Relaxed structures: Hf3NbN4

Films of Hf3NbN4 with (100) faces were cut to different thicknesses. Each has the bulk's composition, and bare surfaces. Indices refer to the conventional cell of the ordered crystal (C2/m). On the cubic axes of the simpler crystal in which Nb and Hf aren't told apart, (100) is of the type {111}. The in-plane lattice was held at the bulk's, and all atoms relaxed.

Hf3NbN4 (C2/m), relaxed in PBE (Quantum ESPRESSO):
{"group": "C2/m", "cell": {"a": 10.537, "b": 3.186, "c": 5.583, "beta": 100.55}, "sites": [["Hf", "2d", 0, 0.5, 0.5], ["Hf", "4i", 0.2418, 0.5, 0.2411], ["N", "4i", 0.1273, 0, 0.3857], ["N", "4i", 0.1284, 0.5, 0.8663], ["Nb", "2a", 0, 0, 0]]}

The (100) surface of Hf3NbN4 (C2/m), 5.2 Å film, relaxed in PBE (Quantum ESPRESSO):
8
Lattice="3.1864 0 0 0 5.5828 0 0 0 18.0083" pbc="T T F"
Hf 0 3.829 6.652
N 1.593 2.807 7.672
N 0 5.502 7.784
Hf 0 1.827 9.004
Nb 1.593 4.619 9.004
N 0 3.736 10.225
N 1.593 0.847 10.336
Hf 0 5.408 11.357

The (100) surface of Hf3NbN4 (C2/m), 10.4 Å film, relaxed in PBE (Quantum ESPRESSO):
16
Lattice="3.1864 0 0 0 5.5828 0 0 0 23.1857" pbc="T T F"
Hf 0 3.884 6.668
N 1.593 2.817 7.685
N 0 5.501 7.823
Hf 0 1.775 8.885
Nb 1.593 4.625 9.111
N 1.593 0.95 10.305
N 0 3.607 10.328
Hf 0 5.511 11.542
Hf 1.593 2.762 11.644
N 0 1.74 12.881
N 1.593 4.666 12.858
Nb 0 3.648 14.075
Hf 1.593 0.915 14.301
N 1.593 2.772 15.363
N 0 5.456 15.5
Hf 1.593 4.39 16.518

The (100) surface of Hf3NbN4 (C2/m), 15.5 Å film, relaxed in PBE (Quantum ESPRESSO):
24
Lattice="3.1864 0 0 0 5.5828 0 0 0 28.3631" pbc="T T F"
Hf 0 3.872 6.66
N 1.593 2.81 7.689
N 0 5.484 7.82
Hf 0 1.763 8.881
Nb 1.593 4.621 9.118
N 1.593 0.948 10.307
N 0 3.591 10.325
Hf 0 5.497 11.51
Hf 1.593 2.763 11.641
N 0 1.75 12.865
N 1.593 4.638 12.861
Hf 1.593 0.863 14.182
Nb 0 3.654 14.182
N 1.593 2.671 15.502
N 0 5.559 15.498
Hf 1.593 4.546 16.722
Hf 0 1.812 16.853
N 0 3.718 18.038
N 1.593 0.778 18.056
Nb 1.593 2.688 19.245
Hf 0 5.546 19.483
N 0 1.825 20.543
N 1.593 4.499 20.674
Hf 0 3.437 21.703
